Relaxed structures: AgSbTe2

One point defect at a time was put into AgSbTe2: Ag vacancy (site 1 of 2); Ag-on-Sb antisite (site 1 of 2); Ag-on-Sb antisite (site 2 of 2). The perfect cell has 36 atoms. Its lattice was held, and the atoms relaxed.

AgSbTe2 (P-3m1), relaxed in r2SCAN:
{"group": "P-3m1", "cell": {"a": 4.296, "c": 21.234}, "sites": [["Ag", "1a", 0, 0, 0], ["Ag", "2d", "1/3", "2/3", 0.8553], ["Sb", "1b", 0, 0, 0.5], ["Sb", "2d", "1/3", "2/3", 0.3138], ["Te", "2c", 0, 0, 0.2302], ["Te", "2d", "1/3", "2/3", 0.0787], ["Te", "2d", "1/3", "2/3", 0.5886]]}

AgSbTe2 (P-3m1), relaxed in PBEsol:
{"group": "P-3m1", "cell": {"a": 4.194, "c": 21.18}, "sites": [["Ag", "1a", 0, 0, 0], ["Ag", "2d", "1/3", "2/3", 0.8532], ["Sb", "1b", 0, 0, 0.5], ["Sb", "2d", "1/3", "2/3", 0.3129], ["Te", "2c", 0, 0, 0.2258], ["Te", "2d", "1/3", "2/3", 0.0762], ["Te", "2d", "1/3", "2/3", 0.5909]]}

A neutral Ag vacancy (site 1 of 2) in AgSbTe2 (P-3m1), 36-atom cell, relaxed in r2SCAN:
{"group": "P-31m", "cell": {"a": 7.44, "c": 21.234}, "sites": [["Ag", "2c", "1/3", "2/3", 0], ["Ag", "6k", 0, 0.3273, 0.1419], ["Sb", "1b", 0, 0, 0.5], ["Sb", "2d", "1/3", "2/3", 0.5], ["Sb", "6k", 0, 0.3315, 0.6867], ["Te", "2e", 0, 0, 0.2246], ["Te", "4h", "1/3", "2/3", 0.2323], ["Te", "6k", 0, 0.3347, 0.4116], ["Te", "6k", 0, 0.3454, 0.9197]]}

A neutral Ag vacancy (site 1 of 2) in AgSbTe2 (P-3m1), 36-atom cell, relaxed in PBEsol:
{"group": "P-31m", "cell": {"a": 7.265, "c": 21.18}, "sites": [["Ag", "2c", "1/3", "2/3", 0], ["Ag", "6k", 0, 0.3316, 0.1443], ["Sb", "1b", 0, 0, 0.5], ["Sb", "2d", "1/3", "2/3", 0.5], ["Sb", "6k", 0, 0.3304, 0.6878], ["Te", "2e", 0, 0, 0.2207], ["Te", "4h", "1/3", "2/3", 0.2272], ["Te", "6k", 0, 0.3349, 0.4092], ["Te", "6k", 0, 0.3435, 0.9226]]}

A neutral Ag-on-Sb antisite (site 1 of 2) in AgSbTe2 (P-3m1), 36-atom cell, relaxed in r2SCAN:
{"group": "P-31m", "cell": {"a": 7.44, "c": 21.234}, "sites": [["Ag", "1a", 0, 0, 0], ["Ag", "1b", 0, 0, 0.5], ["Ag", "2c", "1/3", "2/3", 0], ["Ag", "6k", 0, 0.3335, 0.1452], ["Sb", "2d", "1/3", "2/3", 0.5], ["Sb", "6k", 0, 0.3356, 0.6813], ["Te", "2e", 0, 0, 0.2361], ["Te", "4h", "1/3", "2/3", 0.2345], ["Te", "6k", 0, 0.3288, 0.4147], ["Te", "6k", 0, 0.3331, 0.9202]]}

A neutral Ag-on-Sb antisite (site 1 of 2) in AgSbTe2 (P-3m1), 36-atom cell, relaxed in PBEsol:
{"group": "P-31m", "cell": {"a": 7.265, "c": 21.18}, "sites": [["Ag", "1a", 0, 0, 0], ["Ag", "1b", 0, 0, 0.5], ["Ag", "2c", "1/3", "2/3", 0], ["Ag", "6k", 0, 0.3333, 0.1484], ["Sb", "2d", "1/3", "2/3", 0.5], ["Sb", "6k", 0, 0.3365, 0.6823], ["Te", "2e", 0, 0, 0.2315], ["Te", "4h", "1/3", "2/3", 0.2294], ["Te", "6k", 0, 0.3249, 0.4135], ["Te", "6k", 0, 0.3329, 0.9225]]}

A neutral Ag-on-Sb antisite (site 2 of 2) in AgSbTe2 (P-3m1), 36-atom cell, relaxed in r2SCAN:
{"group": "P31m", "cell": {"a": 7.44, "c": 21.234}, "sites": [["Ag", "1a", 0, 0, 0.3121], ["Ag", "1a", 0, 0, 0.8523], ["Ag", "2b", "1/3", "2/3", 0.8576], ["Ag", "3c", 0, 0.3264, 0.0002], ["Ag", "3c", 0, 0.6541, 0.1452], ["Sb", "2b", "1/3", "2/3", 0.3131], ["Sb", "3c", 0, 0.3351, 0.4976], ["Sb", "3c", 0, 0.6658, 0.6845], ["Te", "1a", 0, 0, 0.0922], ["Te", "1a", 0, 0, 0.5864], ["Te", "2b", "1/3", "2/3", 0.0725], ["Te", "2b", "1/3", "2/3", 0.5889], ["Te", "3c", 0, 0.335, 0.768], ["Te", "3c", 0, 0.3443, 0.2361], ["Te", "3c", 0, 0.6741, 0.9206], ["Te", "3c", 0, 0.6798, 0.4121]]}

A neutral Ag-on-Sb antisite (site 2 of 2) in AgSbTe2 (P-3m1), 36-atom cell, relaxed in PBEsol:
{"group": "P31m", "cell": {"a": 7.265, "c": 21.18}, "sites": [["Ag", "1a", 0, 0, 0.3145], ["Ag", "1a", 0, 0, 0.8521], ["Ag", "2b", "1/3", "2/3", 0.8543], ["Ag", "3c", 0, 0.3287, 0.0014], ["Ag", "3c", 0, 0.6572, 0.15], ["Sb", "2b", "1/3", "2/3", 0.3123], ["Sb", "3c", 0, 0.338, 0.4958], ["Sb", "3c", 0, 0.6671, 0.685], ["Te", "1a", 0, 0, 0.0863], ["Te", "1a", 0, 0, 0.5867], ["Te", "2b", "1/3", "2/3", 0.0742], ["Te", "2b", "1/3", "2/3", 0.5892], ["Te", "3c", 0, 0.332, 0.2316], ["Te", "3c", 0, 0.335, 0.7725], ["Te", "3c", 0, 0.6705, 0.924], ["Te", "3c", 0, 0.6798, 0.4064]]}
